Relaxed structures: Sr2ZrSnO6

The amount of N in Sr2ZrSnO6 was varied, by putting it in place of one O atom (6-fold site) in cells of 20 and 10 atoms. In each cell the atoms and the lattice relaxed.

N substituting for O (6-fold site) in Sr2ZrSnO6 (I4/m), 8.33% N, spin-polarized, relaxed in r2SCAN (VASP):
20
Lattice="0 -4.066 4.066 0 -4.066 -4.066 8.3414 0 0" pbc="T T T"
O 4.18 -4.482 -2.019
O 8.317 -3.634 -2.036
Sr 2.085 -2.033 -2.033
Sr 6.27 -2.033 -2.033
O 8.317 -6.102 -0.432
O 4.18 -2.047 -0.416
O 2.098 -4.066 0
Sn 4.171 -4.066 0
O 6.238 -4.066 0
Zr 8.336 -4.066 0
N 2.067 0 0
Zr 4.213 0 0
O 6.287 0 0
Sn 8.33 0 0
O 4.18 -6.085 0.416
O 8.317 -2.03 0.432
O 8.317 -4.498 2.036
O 4.18 -3.65 2.019
Sr 2.085 -2.033 2.033
Sr 6.27 -2.033 2.033

N substituting for O (6-fold site) in Sr2ZrSnO6 (I4/m), 8.33% N, spin-polarized, relaxed in PBEsol (VASP):
20
Lattice="0 -4.0519 4.0519 0 -4.0519 -4.0519 8.3119 0 0" pbc="T T T"
O 4.165 -4.491 -2.017
O 8.288 -3.596 -2.023
Sr 2.075 -2.026 -2.026
Sr 6.249 -2.026 -2.026
O 8.288 -6.075 -0.456
O 4.165 -2.035 -0.439
O 2.085 -4.052 0
Sn 4.156 -4.052 0
O 6.221 -4.052 0
Zr 8.308 -4.052 0
N 2.065 0 0
Zr 4.193 0 0
O 6.261 0 0
Sn 8.306 0 0
O 4.165 -6.069 0.439
O 8.288 -2.029 0.456
O 8.288 -4.508 2.023
O 4.165 -3.613 2.017
Sr 2.075 -2.026 2.026
Sr 6.249 -2.026 2.026

N substituting for O (6-fold site) in Sr2ZrSnO6 (I4/m), 16.7% N, spin-polarized, relaxed in r2SCAN (VASP):
10
Lattice="0 4.0788 -4.0788 0 4.0788 4.0788 4.19 -4.0788 0" pbc="T T T"
O 4.174 0.424 -2.043
Sr 2.111 2.039 -2.039
O 4.174 -2.043 -0.424
N 2.071 0 0
Zr 0.035 4.079 0
O 2.126 4.079 0
Sn 4.178 4.079 0
O 4.174 2.043 0.424
O 4.174 -0.424 2.043
Sr 2.111 2.039 2.039

N substituting for O (6-fold site) in Sr2ZrSnO6 (I4/m), 16.7% N, spin-polarized, relaxed in PBEsol (VASP):
10
Lattice="0 4.0651 -4.0651 0 4.0651 4.0651 4.171 -4.0651 0" pbc="T T T"
O 4.154 0.447 -2.03
Sr 2.102 2.033 -2.033
O 4.154 -2.03 -0.447
N 2.067 0 0
Zr 0.032 4.065 0
O 2.113 4.065 0
Sn 4.165 4.065 0
O 4.154 2.03 0.447
O 4.154 -0.447 2.03
Sr 2.102 2.033 2.033
